Relaxed structures: Mg3Y4Ir

In Mg3Y4Ir, one Y atom in 16 (14-fold site) was replaced by Ca, Sc or Lu. All runs used one cell of 32 atoms, in which the atoms and the lattice relaxed.

Mg3Y4Ir (P4/mmm), relaxed in r2SCAN:
{"group": "P4/mmm", "cell": {"a": 3.603, "c": 15.694}, "sites": [["Ir", "1d", 0.5, 0.5, 0.5], ["Mg", "1c", 0.5, 0.5, 0], ["Mg", "2h", 0.5, 0.5, 0.262], ["Y", "2g", 0, 0, 0.1316], ["Y", "2g", 0, 0, 0.3992]]}

Mg3Y4Ir (P4/mmm), relaxed in PBEsol:
{"group": "P4/mmm", "cell": {"a": 3.571, "c": 15.385}, "sites": [["Ir", "1d", 0.5, 0.5, 0.5], ["Mg", "1c", 0.5, 0.5, 0], ["Mg", "2h", 0.5, 0.5, 0.2607], ["Y", "2g", 0, 0, 0.1304], ["Y", "2g", 0, 0, 0.3984]]}

Mg3Y4Ir (P4/mmm), relaxed in HSE06:
{"group": "P4/mmm", "cell": {"a": 3.579, "c": 15.93}, "sites": [["Ir", "1d", 0.5, 0.5, 0.5], ["Mg", "1c", 0.5, 0.5, 0], ["Mg", "2h", 0.5, 0.5, 0.2635], ["Y", "2g", 0, 0, 0.1336], ["Y", "2g", 0, 0, 0.4001]]}

Ca substituting for Y (14-fold site) in Mg3Y4Ir (P4/mmm), 1 in 16, relaxed in r2SCAN:
32
Lattice="-0.0001 7.1734 0 -7.1734 0.0001 0 3.5866 3.5866 15.9828" pbc="T T T"
Y 0 3.586 2.106
Y -3.587 7.173 2.106
Ca 0 7.173 2.051
Y -3.587 3.587 2.16
Mg -5.379 1.794 4.208
Mg -1.794 1.794 4.207
Mg -5.379 5.379 4.207
Mg -1.795 5.379 4.208
Y -3.587 3.587 6.4
Y 0 3.586 6.411
Y -3.587 7.173 6.411
Y 0 7.173 6.438
Ir -1.794 5.379 8.003
Ir 1.794 5.379 8.005
Ir -1.794 8.967 8.005
Ir 1.794 8.967 8.003
Y -3.587 3.587 9.569
Y 0 3.586 9.59
Y -3.587 7.173 9.59
Y 0 7.173 9.617
Mg -1.818 5.356 11.764
Mg 1.818 5.355 11.762
Mg -1.818 8.991 11.762
Mg 1.818 8.991 11.764
Y 0 7.173 13.742
Y 0 3.586 13.829
Y -3.587 7.173 13.829
Y -3.587 3.587 13.892
Mg -1.743 5.43 15.951
Mg 1.743 5.43 15.951
Mg -1.743 8.916 15.951
Mg 1.743 8.916 15.951

Ca substituting for Y (14-fold site) in Mg3Y4Ir (P4/mmm), 1 in 16, relaxed in PBEsol:
32
Lattice="0 7.1182 0 -7.1182 0 0 3.5591 3.5591 15.6348" pbc="T T T"
Y 0 3.559 2.042
Y -3.559 7.118 2.042
Ca 0 7.118 1.998
Y -3.559 3.559 2.09
Mg -5.336 1.782 4.102
Mg -1.782 1.782 4.101
Mg -5.336 5.336 4.101
Mg -1.782 5.336 4.102
Y -3.559 3.559 6.246
Y 0 3.559 6.258
Y -3.559 7.118 6.258
Y 0 7.118 6.285
Ir -1.781 5.337 7.829
Ir 1.78 5.338 7.829
Ir -1.78 8.898 7.829
Ir 1.781 8.899 7.829
Y -3.559 3.559 9.377
Y 0 3.559 9.398
Y -3.559 7.118 9.398
Y 0 7.118 9.425
Mg -1.801 5.317 11.527
Mg 1.801 5.317 11.527
Mg -1.801 8.919 11.527
Mg 1.801 8.919 11.527
Y 0 3.559 13.543
Y -3.559 7.118 13.543
Y 0 7.118 13.463
Y -3.559 3.559 13.6
Mg -1.736 5.382 15.597
Mg 1.736 5.382 15.597
Mg -1.736 8.854 15.597
Mg 1.736 8.854 15.597

Ca substituting for Y (14-fold site) in Mg3Y4Ir (P4/mmm), 1 in 16, relaxed in HSE06:
32
Lattice="0 7.1345 0 -7.1345 0 0 3.5673 3.5673 16.1694" pbc="T T T"
Y 0 3.567 2.15
Y -3.567 7.134 2.15
Ca 0 7.134 2.086
Y -3.567 3.567 2.202
Mg -5.347 1.787 4.27
Mg -1.787 1.787 4.269
Mg -5.347 5.347 4.269
Mg -1.787 5.347 4.27
Y -3.567 3.567 6.49
Y 0 3.567 6.497
Y -3.567 7.134 6.497
Y 0 7.134 6.525
Ir 1.785 5.349 8.1
Ir -1.784 5.35 8.099
Ir -1.785 8.92 8.1
Ir 1.784 8.918 8.099
Y -3.567 3.567 9.674
Y 0 3.567 9.694
Y -3.567 7.134 9.694
Y 0 7.134 9.721
Mg -1.804 5.331 11.887
Mg 1.804 5.331 11.887
Mg -1.804 8.938 11.887
Mg 1.804 8.938 11.887
Y 0 7.134 13.88
Y -3.567 3.567 14.027
Y 0 3.567 13.97
Y -3.567 7.134 13.97
Mg -1.732 5.402 16.137
Mg 1.732 5.402 16.138
Mg -1.732 8.866 16.138
Mg 1.732 8.866 16.137

Sc substituting for Y (14-fold site) in Mg3Y4Ir (P4/mmm), 1 in 16, relaxed in r2SCAN:
{"group": "I4mm", "cell": {"a": 7.186, "c": 31.279}, "sites": [["Ir", "8c", 0.2492, 0.2492, 0.7493], ["Mg", "8c", 0.2394, 0.2394, 0.002], ["Mg", "8c", 0.2452, 0.2452, 0.3695], ["Mg", "8c", 0.2462, 0.2462, 0.1294], ["Sc", "2a", 0, 0, 0.0681], ["Y", "2a", 0, 0, 0.1984], ["Y", "2a", 0, 0, 0.299], ["Y", "2a", 0, 0, 0.4391], ["Y", "2a", 0, 0, 0.5643], ["Y", "2a", 0, 0, 0.6981], ["Y", "2a", 0, 0, 0.8005], ["Y", "2a", 0, 0, 0.9325], ["Y", "4b", 0, 0.5, 0.0659], ["Y", "4b", 0, 0.5, 0.1986], ["Y", "4b", 0, 0.5, 0.2999], ["Y", "4b", 0, 0.5, 0.4352]]}

Sc substituting for Y (14-fold site) in Mg3Y4Ir (P4/mmm), 1 in 16, relaxed in PBEsol:
{"group": "I4mm", "cell": {"a": 7.119, "c": 30.707}, "sites": [["Ir", "8c", 0.2493, 0.2493, 0.7494], ["Mg", "8c", 0.2414, 0.2414, 0.0018], ["Mg", "8c", 0.2459, 0.2459, 0.1289], ["Mg", "8c", 0.2466, 0.2466, 0.37], ["Sc", "2a", 0, 0, 0.0668], ["Y", "2a", 0, 0, 0.1984], ["Y", "2a", 0, 0, 0.2998], ["Y", "2a", 0, 0, 0.4386], ["Y", "2a", 0, 0, 0.5642], ["Y", "2a", 0, 0, 0.6978], ["Y", "2a", 0, 0, 0.8008], ["Y", "2a", 0, 0, 0.9337], ["Y", "4b", 0, 0.5, 0.0653], ["Y", "4b", 0, 0.5, 0.1984], ["Y", "4b", 0, 0.5, 0.3004], ["Y", "4b", 0, 0.5, 0.4356]]}

Sc substituting for Y (14-fold site) in Mg3Y4Ir (P4/mmm), 1 in 16, relaxed in HSE06:
{"group": "I4mm", "cell": {"a": 7.135, "c": 31.775}, "sites": [["Ir", "8c", 0.2492, 0.2492, 0.7491], ["Mg", "8c", 0.2366, 0.2366, 0.002], ["Mg", "8c", 0.2428, 0.2428, 0.3688], ["Mg", "8c", 0.2498, 0.2498, 0.6302], ["Sc", "2a", 0, 0, 0.0715], ["Y", "2a", 0, 0, 0.1974], ["Y", "2a", 0, 0, 0.2972], ["Y", "2a", 0, 0, 0.4401], ["Y", "2a", 0, 0, 0.5631], ["Y", "2a", 0, 0, 0.6996], ["Y", "2a", 0, 0, 0.8008], ["Y", "2a", 0, 0, 0.9295], ["Y", "4b", 0, 0.5, 0.0673], ["Y", "4b", 0, 0.5, 0.199], ["Y", "4b", 0, 0.5, 0.2993], ["Y", "4b", 0, 0.5, 0.4346]]}

Lu substituting for Y (14-fold site) in Mg3Y4Ir (P4/mmm), 1 in 16, relaxed in r2SCAN:
{"group": "I4mm", "cell": {"a": 7.196, "c": 31.339}, "sites": [["Ir", "8c", 0.2496, 0.2496, 0.7497], ["Lu", "2a", 0, 0, 0.0667], ["Mg", "8c", 0.2458, 0.2458, 0.0008], ["Mg", "8c", 0.2482, 0.2482, 0.3692], ["Mg", "8c", 0.2487, 0.2487, 0.1304], ["Y", "2a", 0, 0, 0.199], ["Y", "2a", 0, 0, 0.2998], ["Y", "2a", 0, 0, 0.4361], ["Y", "2a", 0, 0, 0.5651], ["Y", "2a", 0, 0, 0.699], ["Y", "2a", 0, 0, 0.8005], ["Y", "2a", 0, 0, 0.9337], ["Y", "4b", 0, 0.5, 0.0659], ["Y", "4b", 0, 0.5, 0.1992], ["Y", "4b", 0, 0.5, 0.3002], ["Y", "4b", 0, 0.5, 0.4346]]}

Lu substituting for Y (14-fold site) in Mg3Y4Ir (P4/mmm), 1 in 16, relaxed in PBEsol:
{"group": "I4mm", "cell": {"a": 7.13, "c": 30.76}, "sites": [["Ir", "8c", 0.2497, 0.2497, 0.7498], ["Lu", "2a", 0, 0, 0.0655], ["Mg", "8c", 0.2474, 0.2474, 0.0006], ["Mg", "8c", 0.2484, 0.2484, 0.1298], ["Mg", "8c", 0.2492, 0.2492, 0.3698], ["Y", "2a", 0, 0, 0.1989], ["Y", "2a", 0, 0, 0.3005], ["Y", "2a", 0, 0, 0.436], ["Y", "2a", 0, 0, 0.565], ["Y", "2a", 0, 0, 0.6986], ["Y", "2a", 0, 0, 0.8007], ["Y", "2a", 0, 0, 0.9349], ["Y", "4b", 0, 0.5, 0.0652], ["Y", "4b", 0, 0.5, 0.1989], ["Y", "4b", 0, 0.5, 0.3007], ["Y", "4b", 0, 0.5, 0.4351]]}

Lu substituting for Y (14-fold site) in Mg3Y4Ir (P4/mmm), 1 in 16, relaxed in HSE06:
{"group": "I4mm", "cell": {"a": 7.145, "c": 31.887}, "sites": [["Ir", "8c", 0.2499, 0.2499, 0.7498], ["Lu", "2a", 0, 0, 0.0688], ["Mg", "8c", 0.2446, 0.2446, 0.0006], ["Mg", "8c", 0.2469, 0.2469, 0.3683], ["Mg", "8c", 0.2485, 0.2485, 0.6314], ["Y", "2a", 0, 0, 0.199], ["Y", "2a", 0, 0, 0.2987], ["Y", "2a", 0, 0, 0.4357], ["Y", "2a", 0, 0, 0.5651], ["Y", "2a", 0, 0, 0.7004], ["Y", "2a", 0, 0, 0.8004], ["Y", "2a", 0, 0, 0.9314], ["Y", "4b", 0, 0.5, 0.0671], ["Y", "4b", 0, 0.5, 0.1999], ["Y", "4b", 0, 0.5, 0.2997], ["Y", "4b", 0, 0.5, 0.4335]]}
